Relaxed structures: Ti2ZrS6

One point defect at a time was put into Ti2ZrS6: S vacancy (site 1 of 3); Zr-on-Ti antisite. The perfect cell has 36 atoms. Its lattice was held, and the atoms relaxed.

A neutral S vacancy (site 1 of 3) in Ti2ZrS6 (P-3m1), 36-atom cell, spin-polarized, relaxed in r2SCAN+D3(BJ) (VASP):
{"group": "P3m1", "cell": {"a": 7.004, "c": 17.169}, "sites": [["S", "1a", 0, 0, 0.2567], ["S", "1a", 0, 0, 0.5838], ["S", "1c", "2/3", "1/3", 0.0896], ["S", "1c", "2/3", "1/3", 0.4158], ["S", "1c", "2/3", "1/3", 0.7429], ["S", "3d", 0.0011, 0.5006, 0.5844], ["S", "3d", 0.1659, 0.3317, 0.7438], ["S", "3d", 0.1659, 0.3318, 0.0879], ["S", "3d", 0.1667, 0.3334, 0.4158], ["S", "3d", 0.5, 0, 0.2565], ["S", "3d", 0.5018, 0.0036, 0.9114], ["Ti", "1b", "1/3", "2/3", 0.3363], ["Ti", "1b", "1/3", "2/3", 0.6645], ["Ti", "3d", 0.3332, 0.1666, 0.3364], ["Ti", "3d", 0.3335, 0.1667, 0.6632], ["Zr", "1b", "1/3", "2/3", 0.9997], ["Zr", "3d", 0.3375, 0.1688, 0.0015]]}

A neutral S vacancy (site 1 of 3) in Ti2ZrS6 (P-3m1), 36-atom cell, spin-polarized, relaxed in PBE+D3(BJ) (GPAW):
{"group": "P3m1", "cell": {"a": 6.924, "c": 16.674}, "sites": [["S", "1a", 0, 0, 0.2532], ["S", "1a", 0, 0, 0.5795], ["S", "1c", "2/3", "1/3", 0.093], ["S", "1c", "2/3", "1/3", 0.4196], ["S", "1c", "2/3", "1/3", 0.746], ["S", "3d", 0.0015, 0.5007, 0.5805], ["S", "3d", 0.1654, 0.3308, 0.0918], ["S", "3d", 0.1656, 0.3312, 0.7473], ["S", "3d", 0.1669, 0.3337, 0.4195], ["S", "3d", 0.5002, 0.0003, 0.2528], ["S", "3d", 0.5017, 0.0034, 0.9076], ["Ti", "1b", "1/3", "2/3", 0.3362], ["Ti", "1b", "1/3", "2/3", 0.6641], ["Ti", "3d", 0.3331, 0.1666, 0.3365], ["Ti", "3d", 0.3332, 0.1666, 0.663], ["Zr", "1b", "1/3", "2/3", 0.0004], ["Zr", "3d", 0.3375, 0.1687, 0.0011]]}

A neutral Zr-on-Ti antisite in Ti2ZrS6 (P-3m1), 36-atom cell, relaxed in r2SCAN+D3(BJ) (VASP):
{"group": "P3m1", "cell": {"a": 7.004, "c": 17.169}, "sites": [["S", "1b", "1/3", "2/3", 0.0892], ["S", "1b", "1/3", "2/3", 0.4148], ["S", "1b", "1/3", "2/3", 0.7434], ["S", "1c", "2/3", "1/3", 0.2561], ["S", "1c", "2/3", "1/3", 0.5836], ["S", "1c", "2/3", "1/3", 0.9129], ["S", "3d", 0.1665, 0.333, 0.2563], ["S", "3d", 0.1669, 0.3337, 0.9124], ["S", "3d", 0.1733, 0.3467, 0.5814], ["S", "3d", 0.333, 0.1665, 0.0891], ["S", "3d", 0.3337, 0.1668, 0.4152], ["S", "3d", 0.3467, 0.1734, 0.7456], ["Ti", "1a", 0, 0, 0.3359], ["Ti", "3d", 0, 0.5, 0.6635], ["Ti", "3d", 0.5, 0.0001, 0.3356], ["Zr", "1a", 0, 0, 0.0005], ["Zr", "1a", 0, 0, 0.6636], ["Zr", "3d", 0, 0.5, 0.0009]]}

A neutral Zr-on-Ti antisite in Ti2ZrS6 (P-3m1), 36-atom cell, relaxed in PBE+D3(BJ) (GPAW):
{"group": "P3m1", "cell": {"a": 6.924, "c": 16.674}, "sites": [["S", "1b", "1/3", "2/3", 0.0931], ["S", "1b", "1/3", "2/3", 0.4184], ["S", "1b", "1/3", "2/3", 0.7469], ["S", "1c", "2/3", "1/3", 0.2524], ["S", "1c", "2/3", "1/3", 0.5799], ["S", "1c", "2/3", "1/3", 0.9092], ["S", "3d", 0.1665, 0.333, 0.2527], ["S", "3d", 0.167, 0.3339, 0.9087], ["S", "3d", 0.1732, 0.3463, 0.5775], ["S", "3d", 0.3328, 0.1664, 0.0929], ["S", "3d", 0.3338, 0.1669, 0.419], ["S", "3d", 0.3465, 0.1733, 0.7492], ["Ti", "1a", 0, 0, 0.3358], ["Ti", "3d", 0.0001, 0.5, 0.6633], ["Ti", "3d", 0.5002, 0.0004, 0.3358], ["Zr", "1a", 0, 0, 0.0004], ["Zr", "1a", 0, 0, 0.6636], ["Zr", "3d", 0.0001, 0.5, 0.001]]}
